Relaxed structures: Hf3ZrO8

In Hf3ZrO8, every Zr atom was replaced by Ti, Nb or Sn. Each began in the structure of Hf3ZrO8, and the atoms and the lattice relaxed within its symmetry.

Hf3TiO8 (Amm2), unstable to distortion according to a learned potential, relaxed in r2SCAN (VASP):
{"group": "Amm2", "cell": {"a": 3.524, "b": 7.031, "c": 10.355}, "sites": [["Hf", "2a", 0, 0, 0.499], ["Hf", "4e", 0.5, 0.2472, 0.2502], ["O", "2b", 0.5, 0, 0.1551], ["O", "2b", 0.5, 0, 0.4018], ["O", "2b", 0.5, 0, 0.6522], ["O", "2b", 0.5, 0, 0.9148], ["O", "4d", 0, 0.2409, 0.0916], ["O", "4d", 0, 0.247, 0.846], ["Ti", "2a", 0, 0, 0.0015]]}

Hf3NbO8 (Amm2), relaxed in r2SCAN (VASP):
{"group": "Amm2", "cell": {"a": 3.561, "b": 7.111, "c": 10.29}, "sites": [["Hf", "2a", 0, 0, 0.4998], ["Hf", "4e", 0.5, 0.2471, 0.2494], ["Nb", "2a", 0, 0, 0.9978], ["O", "2b", 0.5, 0, 0.1498], ["O", "2b", 0.5, 0, 0.4011], ["O", "2b", 0.5, 0, 0.6527], ["O", "2b", 0.5, 0, 0.9059], ["O", "4d", 0, 0.2477, 0.0983], ["O", "4d", 0, 0.2479, 0.3488]]}

Hf3SnO8 (Amm2), unstable to distortion according to a learned potential, relaxed in r2SCAN (VASP):
{"group": "Amm2", "cell": {"a": 3.546, "b": 7.162, "c": 10.489}, "sites": [["Hf", "2a", 0, 0, 0.4983], ["Hf", "4e", 0.5, 0.2496, 0.2496], ["O", "2b", 0.5, 0, 0.1567], ["O", "2b", 0.5, 0, 0.4048], ["O", "2b", 0.5, 0, 0.6549], ["O", "2b", 0.5, 0, 0.9042], ["O", "4d", 0, 0.2455, 0.3442], ["O", "4d", 0, 0.2495, 0.095], ["Sn", "2a", 0, 0, 0.0034]]}

Hf3TiO8 (Amm2), held on the lattice of Hf3ZrO8, relaxed in r2SCAN (VASP):
{"group": "Amm2", "cell": {"a": 3.572, "b": 7.141, "c": 10.374}, "sites": [["Hf", "2a", 0, 0, 0.4988], ["Hf", "4e", 0.5, 0.2468, 0.2501], ["O", "2b", 0.5, 0, 0.1572], ["O", "2b", 0.5, 0, 0.4041], ["O", "2b", 0.5, 0, 0.6544], ["O", "2b", 0.5, 0, 0.9162], ["O", "4d", 0, 0.2405, 0.0897], ["O", "4d", 0, 0.2496, 0.8438], ["Ti", "2a", 0, 0, 0.0021]]}
